Orthorhombic W2IrCo5 from first principles

W2IrCo5 was derived from Ta2IrCo5 (Amm2; itself made from TaCo3 by substitution) by replacing Ta by W.

GPAW relaxed the cell in PBEsol, with GPAW's PBE PAW data sets, plane waves to 650 eV, Gaussian smearing of 0.1 eV. That geometry also served for r2SCAN (VASP). A copy was also relaxed with the machine-learned potential MACE-MPA-0 and LDA (VASP).

Computing times, on virtual CPUs of a shared server
Method | k-points | One run
PBEsol (GPAW) | 9×8×8 | 7.1 min on 8 CPUs
LDA (VASP) | 9×8×8 | not given
r2SCAN (VASP) | 9×8×8 | not given
MACE-MPA-0 | n/a | under 1 s on 1 CPU
One run is the wall time to compute the 8-atom cell from scratch, at fixed geometry with those k-points, plus any analysis of its bands, orbitals and charges, which differs between methods.

The density of states is a broadened average over interpolated bands, and can be 20% or more from the value at the Fermi level itself. The spins were started parallel, and another order may lie lower.

The crystal is orthorhombic (Amm2). Its primitive cell in POSCAR format:
W2IrCo5
1.0
0 -4.1122 0
-4.4349 0 2.5923
-4.4349 0 -2.5923
Co W Ir
5 2 1
Direct
0 0.8373 0.8373
0 0.8295 0.3296
0 0.3296 0.8295
0.5 0.1609 0.6741
0.5 0.6741 0.1609
0 0.3405 0.3405
0.5 0.6679 0.6679
0.5 0.1601 0.1601

Property | Method and value
Formation energy (eV/atom) | PBEsol gives −0.164, MACE-MPA-0 gives −0.124
Spin moment per atom (μB) | PBEsol gives 0.18, r2SCAN gives 0.39, LDA gives 0.00
Volume per atom (Å³) | PBEsol gives 11.82, MACE-MPA-0 gives 12.20
Bulk modulus (GPa) | MACE-MPA-0 gives 291
Density of states at E_F (states/eV per atom) | PBEsol gives 0.76, r2SCAN gives 0.53, LDA gives 0.92

It has no band gap in PBEsol, and the states at the Fermi level are mainly Co d.

At 0 K, MACE-MPA-0 finds no imaginary vibration in a supercell of 64 atoms.